Relaxed structures: Zn

One point defect at a time was put into pure Zn: Zn vacancy; Zn interstitial; O interstitial. The perfect cell has 36 atoms. Its lattice was held, and the atoms relaxed.

A neutral Zn vacancy in Zn (P63/mmc), 36-atom cell, relaxed in PBE (Quantum ESPRESSO):
{"group": "P-6m2", "cell": {"a": 7.875, "c": 10.188}, "sites": [["Zn", "1b", 0, 0, 0.5], ["Zn", "1c", "1/3", "2/3", 0], ["Zn", "1d", "1/3", "2/3", 0.5], ["Zn", "1e", "2/3", "1/3", 0], ["Zn", "1f", "2/3", "1/3", 0.5], ["Zn", "6l", 0.0011, 0.3287, 0], ["Zn", "6m", 0.3324, 0.0004, 0.5], ["Zn", "6n", 0.1101, 0.2202, 0.2347], ["Zn", "6n", 0.1111, 0.5555, 0.254], ["Zn", "6n", 0.4436, 0.2218, 0.2437]]}

A neutral Zn interstitial in Zn (P63/mmc), 36-atom cell, relaxed in PBE (Quantum ESPRESSO):
{"group": "P-3m1", "cell": {"a": 7.875, "c": 10.188}, "sites": [["Zn", "1a", 0, 0, 0], ["Zn", "6i", 0.1099, 0.555, 0.6483], ["Zn", "6i", 0.1109, 0.5554, 0.1166], ["Zn", "6i", 0.1143, 0.2285, 0.6111], ["Zn", "6i", 0.1213, 0.2427, 0.1809], ["Zn", "6i", 0.2164, 0.4328, 0.8893], ["Zn", "6i", 0.2257, 0.4513, 0.3975]]}

A neutral O interstitial in Zn (P63/mmc), 36-atom cell, relaxed in PBE (Quantum ESPRESSO):
{"group": "P3m1", "cell": {"a": 7.875, "c": 10.188}, "sites": [["O", "1a", 0, 0, 0.676], ["Zn", "1a", 0, 0, 0.3533], ["Zn", "1a", 0, 0, 0.8771], ["Zn", "1b", "1/3", "2/3", 0.3752], ["Zn", "1b", "1/3", "2/3", 0.8637], ["Zn", "1c", "2/3", "1/3", 0.3732], ["Zn", "1c", "2/3", "1/3", 0.8907], ["Zn", "3d", 0.2227, 0.4454, 0.1357], ["Zn", "3d", 0.2233, 0.1116, 0.128], ["Zn", "3d", 0.2241, 0.4482, 0.6198], ["Zn", "3d", 0.2615, 0.1307, 0.5993], ["Zn", "3d", 0.5528, 0.1056, 0.6625], ["Zn", "3d", 0.5553, 0.1105, 0.1318], ["Zn", "6e", 0, 0.3353, 0.378], ["Zn", "6e", 0.0027, 0.334, 0.8944]]}
